Computed properties of YIn2GaAl3N7 (Cm)

YIn2GaAl3N7 was built from In3GaAl3N7 (Cm; itself made from AlN by substitution) by replacing 33.3% of the In by Y in an ordered pattern.

Method
The geometry is from HSE06 (VASP, 520 eV cutoff) under symmetry constraints. Values from r2SCAN (VASP) and the machine-learned potential PET-MAD-S 1.6 follow a separate relaxation.

Computing times, on virtual CPUs of a shared Intel Xeon server
Method | k-points | One run
HSE06 (VASP) | 5×5×2 | 42 min on 16 CPUs
r2SCAN (VASP) | 8×8×3 | 4.8 min on 4 CPUs
mBJ (VASP) | 8×8×3 | 6.3 min on 2 CPUs
HSE12s (VASP) | 4×4×2 | 15 min on 16 CPUs
PET-MAD-S 1.6 | n/a | under 1 s on 1 CPU
One run is the wall time to compute the 14-atom cell from scratch, at fixed geometry with those k-points, plus any analysis of its bands, orbitals and charges, which differs between methods. Semilocal runs correct the energies, forces and stresses of HSE06 (VASP) for a coarse k-mesh, and a single run's time leaves them out.

The HSE06 k-mesh is coarse, which can put its gap about 0.05 eV off.

Structure
The crystal is monoclinic, Cm (No. 8), with a = 14.576 Å, b = 3.299 Å, c = 8.005 Å, β = 111.4°. Its sites are N 2a (0.8338, 0, 0.835), 2a (0.1430, 0, 0.672), 2a (0.4434, 0, 0.571), 2a (0.7070, 0, 0.372), 2a (0.0106, 0, 0.259), 2a (0.2766, 0, 0.106), 2a (0.5923, 0, 0.950); Al 2a (0.2721, 0, 0.861), 2a (0.5818, 0, 0.710), 2a (0.7153, 0, 0.137); Ga 2a (0.1443, 0, 0.426); Y 2a (0.0016, 0, 0.981); In 2a (0.8504, 0, 0.578), 2a (0.4279, 0, 0.292).

Properties
Band gap (eV): HSE06 gives 2.50, r2SCAN gives 1.76
Formation energy (eV/atom): HSE06 gives −0.859, r2SCAN gives −0.991, PET-MAD-S 1.6 gives −0.975
Volume per atom (Å³): HSE06 gives 12.80, r2SCAN gives 12.87, PET-MAD-S 1.6 gives 12.87
Bulk modulus (GPa): PET-MAD-S 1.6 gives 164
Harmonic-mean electron mass (m_e): r2SCAN gives 0.237

In HSE06 the gap is direct; the valence edge is mainly N p.

Stability
At 0 K, PET-MAD-S 1.6 finds no imaginary vibration in a supercell of 56 atoms.